Relaxed structures: Sc2Ti2O7

In Sc2Ti2O7, every Ti atom was replaced by Si, Zr, Sn or Hf. Each began in the structure of Sc2Ti2O7, and the atoms and the lattice relaxed within its symmetry.

Sc2Zr2O7 (Fd-3m), unstable to distortion according to a learned potential, relaxed in r2SCAN (VASP):
{"group": "Fd-3m", "origin": 2, "cell": {"a": 10.218}, "sites": [["O", "8a", 0.125, 0.125, 0.125], ["O", "48f", 0.0983, 0.375, 0.875], ["Sc", "16c", 0, 0, 0], ["Zr", "16d", 0, 0, 0.5]]}

Sc2Sn2O7 (Fd-3m), unstable to distortion according to a learned potential, relaxed in r2SCAN (VASP):
{"group": "Fd-3m", "origin": 2, "cell": {"a": 10.13}, "sites": [["O", "8a", 0.125, 0.125, 0.125], ["O", "48f", 0.0953, 0.375, 0.875], ["Sc", "16c", 0, 0, 0], ["Sn", "16d", 0, 0, 0.5]]}

Sc2Hf2O7 (Fd-3m), unstable to distortion according to a learned potential, relaxed in PBEsol (VASP):
{"group": "Fd-3m", "origin": 2, "cell": {"a": 10.117}, "sites": [["Hf", "16d", 0, 0, 0.5], ["O", "8a", 0.125, 0.125, 0.125], ["O", "48f", 0.097, 0.375, 0.875], ["Sc", "16c", 0, 0, 0]]}

Sc2Si2O7 (Fd-3m), held on the lattice of Sc2Ti2O7, relaxed in r2SCAN (VASP):
{"group": "Fd-3m", "origin": 2, "cell": {"a": 9.818}, "sites": [["O", "8a", 0.125, 0.125, 0.125], ["O", "48f", 0.0724, 0.375, 0.875], ["Sc", "16c", 0, 0, 0], ["Si", "16d", 0, 0, 0.5]]}

Sc2Si2O7 (Fd-3m), held on the lattice of Sc2Ti2O7, relaxed in PBEsol (VASP):
{"group": "Fd-3m", "origin": 2, "cell": {"a": 9.77}, "sites": [["O", "8a", 0.125, 0.125, 0.125], ["O", "48f", 0.0734, 0.375, 0.875], ["Sc", "16c", 0, 0, 0], ["Si", "16d", 0, 0, 0.5]]}
